Crystal record: SnInBiSe (P3m1)

This crystal was derived from SnInAsSe (P3m1) by replacing As by Bi.

Method
r2SCAN+D3(BJ): meta-GGA DFT (VASP), gave the structure
rev-vdW-DF2: plane-wave DFT (Quantum ESPRESSO), relaxed for itself
PET-OMAD-S+D3(BJ): machine-learned potential, relaxed for itself
TASK: meta-GGA DFT (GPAW), at the r2SCAN+D3(BJ) geometry

Computing times, on virtual CPUs of a shared Intel Xeon server
Method | k-points | One run
r2SCAN+D3(BJ) (VASP) | 9×9×4 | not given
rev-vdW-DF2 (Quantum ESPRESSO) | 9×9×4 | 2.4 min on 6 CPUs
TASK (GPAW) | 9×9×4 | not given
r2SCAN+rVV10 (VASP) | 9×9×4 | not given
HSE06+D3(BJ) (VASP) | 5×5×2 | not given
PET-OMAD-S+D3(BJ) | n/a | under 1 s on 1 CPU
One run is the wall time to compute the 4-atom cell from scratch, at fixed geometry with those k-points, plus any analysis of its bands, orbitals and charges, which differs between methods.

Spin-orbit coupling is left out of the properties listed below, though the crystal holds Bi. TASK is a meta-GGA for band gaps, whose exchange depends strongly on the kinetic energy density, with LDA correlation.

Structure
The crystal is trigonal (P3m1). Its primitive cell in fractional coordinates:
a, b, c = 4.326, 4.326, 8.2 Å; α, β, γ = 90°, 90°, 120°
Bi 0.3333 0.6667 0.4998
Se 0.6667 0.3333 0.8526
In 0 0 0.986
Sn 0 0 0.3264

Properties
Band gap (eV): r2SCAN+D3(BJ) gives 0.22, rev-vdW-DF2 gives 0.00, TASK gives 0.51
Formation energy (eV/atom): r2SCAN+D3(BJ) gives −0.263, rev-vdW-DF2 gives −0.189, PET-OMAD-S+D3(BJ) gives −0.135
Volume per atom (Å³): r2SCAN+D3(BJ) gives 33.23, rev-vdW-DF2 gives 33.59, PET-OMAD-S+D3(BJ) gives 30.39
Bulk modulus (GPa): PET-OMAD-S+D3(BJ) gives 40
Harmonic-mean electron mass (m_e): TASK gives 0.301
Harmonic-mean hole mass (m_e): TASK gives 0.24
Shear modulus (GPa): PET-OMAD-S+D3(BJ) gives 13
Highest TO phonon at Γ (cm⁻¹): rev-vdW-DF2 gives 182, PET-OMAD-S+D3(BJ) gives 196

Stability
At 0 K, rev-vdW-DF2 finds no imaginary vibration at the zone centre.